Computed properties of Ag6SiSb (Pmm2)

This crystal was derived from Ag6GaSb (Pmm2; itself made from Ag3Sn by substitution) by replacing Ga by Si.

Structure relaxed by PBEsol in the program VASP. Relaxed separately: the machine-learned potential PET-OMAD-S.

Computing times, on virtual CPUs of a shared server
Method | k-points | One run
PBEsol (VASP) | 7×6×7 | not given
r2SCAN (GPAW) | 7×6×7 | 4.1 min on 8 CPUs
PET-OMAD-S | n/a | under 1 s on 1 CPU
One run is the wall time to compute the 8-atom cell from scratch, at fixed geometry with those k-points, plus any analysis of its bands, orbitals and charges, which differs between methods.

The density of states is a broadened average over interpolated bands, and can be 20% or more from the value at the Fermi level itself. The k-mesh alone can make changes of about 3% in the density of states, so its trend here is hardly resolved.

data_Ag6SiSb
_symmetry_space_group_name_H-M 'Pmm2'
_symmetry_Int_Tables_number 25
_cell_length_a 4.629
_cell_length_b 5.925
_cell_length_c 5.073
_cell_angle_alpha 90
_cell_angle_beta 90
_cell_angle_gamma 90
loop_
_atom_site_label
_atom_site_fract_x
_atom_site_fract_y
_atom_site_fract_z
Si1 0 0 0.3243
Ag1 0.5 0 0.6517
Ag2 0 0.5 0.3262
Ag3 0 0.2385 0.8422
Ag4 0.5 0.2378 0.1683
Sb1 0.5 0.5 0.6768

Formation energy (eV/atom): PBEsol gives 0.077, PET-OMAD-S gives 0.086
Volume per atom (Å³): PBEsol gives 17.39, PET-OMAD-S gives 17.38
Bulk modulus (GPa): PET-OMAD-S gives 97
Density of states at E_F (states/eV per atom): PBEsol gives 0.25

It has no band gap in PBEsol.

At 0 K, PET-OMAD-S finds no imaginary vibration in a supercell of 64 atoms. In PBEsol it is unstable against its elements.